Relaxed structures: InAl2PAs2

In InAl2PAs2, every P atom was replaced by N or Sb. Each began in the structure of InAl2PAs2, and the atoms and the lattice relaxed within its symmetry.

InAl2PAs2 (P3m1), relaxed in LDA (GPAW):
{"group": "P3m1", "cell": {"a": 4.023, "c": 9.876}, "sites": [["Al", "1a", 0, 0, 0.6781], ["Al", "1b", "1/3", "2/3", 0.9876], ["As", "1b", "1/3", "2/3", 0.2329], ["As", "1c", "2/3", "1/3", 0.5984], ["In", "1c", "2/3", "1/3", 0.3359], ["P", "1a", 0, 0, 0.9171]]}

InAl2PAs2 (P3m1), relaxed in TM (VASP):
{"group": "P3m1", "cell": {"a": 4.038, "c": 9.958}, "sites": [["Al", "1a", 0, 0, 0.6792], ["Al", "1b", "1/3", "2/3", 0.9866], ["As", "1b", "1/3", "2/3", 0.2307], ["As", "1c", "2/3", "1/3", 0.5998], ["In", "1c", "2/3", "1/3", 0.3369], ["P", "1a", 0, 0, 0.9167]]}

InAl2NAs2 (P3m1), unstable to distortion according to a learned potential, relaxed in r2SCAN (VASP):
{"group": "P3m1", "cell": {"a": 3.805, "c": 9.551}, "sites": [["Al", "1a", 0, 0, 0.7133], ["Al", "1b", "1/3", "2/3", 0.9593], ["As", "1b", "1/3", "2/3", 0.2126], ["As", "1c", "2/3", "1/3", 0.6129], ["In", "1c", "2/3", "1/3", 0.342], ["N", "1a", 0, 0, 0.9098]]}

InAl2NAs2 (P3m1), unstable to distortion according to a learned potential, relaxed in PBEsol (VASP):
{"group": "P3m1", "cell": {"a": 3.784, "c": 9.594}, "sites": [["Al", "1a", 0, 0, 0.715], ["Al", "1b", "1/3", "2/3", 0.9564], ["As", "1b", "1/3", "2/3", 0.2115], ["As", "1c", "2/3", "1/3", 0.6123], ["In", "1c", "2/3", "1/3", 0.3435], ["N", "1a", 0, 0, 0.9112]]}

InAl2SbAs2 (P3m1), relaxed in r2SCAN (VASP):
{"group": "P3m1", "cell": {"a": 4.234, "c": 10.389}, "sites": [["Al", "1a", 0, 0, 0.6586], ["Al", "1b", "1/3", "2/3", 0.0084], ["As", "1b", "1/3", "2/3", 0.2439], ["As", "1c", "2/3", "1/3", 0.5894], ["In", "1c", "2/3", "1/3", 0.334], ["Sb", "1a", 0, 0, 0.9157]]}

InAl2SbAs2 (P3m1), relaxed in PBEsol (VASP):
{"group": "P3m1", "cell": {"a": 4.228, "c": 10.369}, "sites": [["Al", "1a", 0, 0, 0.6582], ["Al", "1b", "1/3", "2/3", 0.0084], ["As", "1b", "1/3", "2/3", 0.2446], ["As", "1c", "2/3", "1/3", 0.5892], ["In", "1c", "2/3", "1/3", 0.3342], ["Sb", "1a", 0, 0, 0.9153]]}

InAl2SbAs2 (P3m1), relaxed in LDA (GPAW):
{"group": "P3m1", "cell": {"a": 4.183, "c": 10.254}, "sites": [["Al", "1a", 0, 0, 0.6584], ["Al", "1b", "1/3", "2/3", 0.008], ["As", "1b", "1/3", "2/3", 0.245], ["As", "1c", "2/3", "1/3", 0.589], ["In", "1c", "2/3", "1/3", 0.3343], ["Sb", "1a", 0, 0, 0.9154]]}

InAl2SbAs2 (P3m1), relaxed in TM (VASP):
{"group": "P3m1", "cell": {"a": 4.211, "c": 10.344}, "sites": [["Al", "1a", 0, 0, 0.6582], ["Al", "1b", "1/3", "2/3", 0.0083], ["As", "1b", "1/3", "2/3", 0.2439], ["As", "1c", "2/3", "1/3", 0.5901], ["In", "1c", "2/3", "1/3", 0.3347], ["Sb", "1a", 0, 0, 0.9149]]}
